Relaxed structures: Ru2IrNi2Al5

Biaxial strain was applied to Ru2IrNi2Al5 in the (001) plane. Positive strain is tensile. The atoms and the rest of the lattice relaxed, so that the only stress is the imposed one.

Ru2IrNi2Al5 (P4mm), +0.75% biaxial strain in the (001) plane, relaxed in PBEsol (VASP):
{"group": "P4mm", "cell": {"a": 2.99, "c": 14.304}, "sites": [["Al", "1b", 0.5, 0.5, 0.0958], ["Al", "1b", 0.5, 0.5, 0.2988], ["Al", "1b", 0.5, 0.5, 0.5102], ["Al", "1b", 0.5, 0.5, 0.7008], ["Al", "1b", 0.5, 0.5, 0.8944], ["Ir", "1a", 0, 0, 0.4097], ["Ni", "1a", 0, 0, 0.6073], ["Ni", "1a", 0, 0, 0.7922], ["Ru", "1a", 0, 0, 0.1998], ["Ru", "1a", 0, 0, 0.9909]]}

Ru2IrNi2Al5 (P4mm), +1.5% biaxial strain in the (001) plane, relaxed in PBEsol (VASP):
{"group": "P4mm", "cell": {"a": 3.013, "c": 14.229}, "sites": [["Al", "1b", 0.5, 0.5, 0.0959], ["Al", "1b", 0.5, 0.5, 0.2985], ["Al", "1b", 0.5, 0.5, 0.5099], ["Al", "1b", 0.5, 0.5, 0.7008], ["Al", "1b", 0.5, 0.5, 0.8949], ["Ir", "1a", 0, 0, 0.4098], ["Ni", "1a", 0, 0, 0.6074], ["Ni", "1a", 0, 0, 0.7921], ["Ru", "1a", 0, 0, 0.1998], ["Ru", "1a", 0, 0, 0.9909]]}

Ru2IrNi2Al5 (P4mm), +2.25% biaxial strain in the (001) plane, relaxed in PBEsol (VASP):
{"group": "P4mm", "cell": {"a": 3.035, "c": 14.16}, "sites": [["Al", "1b", 0.5, 0.5, 0.096], ["Al", "1b", 0.5, 0.5, 0.2983], ["Al", "1b", 0.5, 0.5, 0.5096], ["Al", "1b", 0.5, 0.5, 0.7009], ["Al", "1b", 0.5, 0.5, 0.8953], ["Ir", "1a", 0, 0, 0.4098], ["Ni", "1a", 0, 0, 0.6074], ["Ni", "1a", 0, 0, 0.7921], ["Ru", "1a", 0, 0, 0.1998], ["Ru", "1a", 0, 0, 0.991]]}

Ru2IrNi2Al5 (P4mm), +2.25% biaxial strain in the (001) plane, other dimensions held, relaxed in PBEsol (VASP):
{"group": "P4mm", "cell": {"a": 3.035, "c": 14.385}, "sites": [["Al", "1b", 0.5, 0.5, 0.0961], ["Al", "1b", 0.5, 0.5, 0.2983], ["Al", "1b", 0.5, 0.5, 0.5092], ["Al", "1b", 0.5, 0.5, 0.7007], ["Al", "1b", 0.5, 0.5, 0.8956], ["Ir", "1a", 0, 0, 0.4097], ["Ni", "1a", 0, 0, 0.6071], ["Ni", "1a", 0, 0, 0.7921], ["Ru", "1a", 0, 0, 0.2], ["Ru", "1a", 0, 0, 0.9912]]}
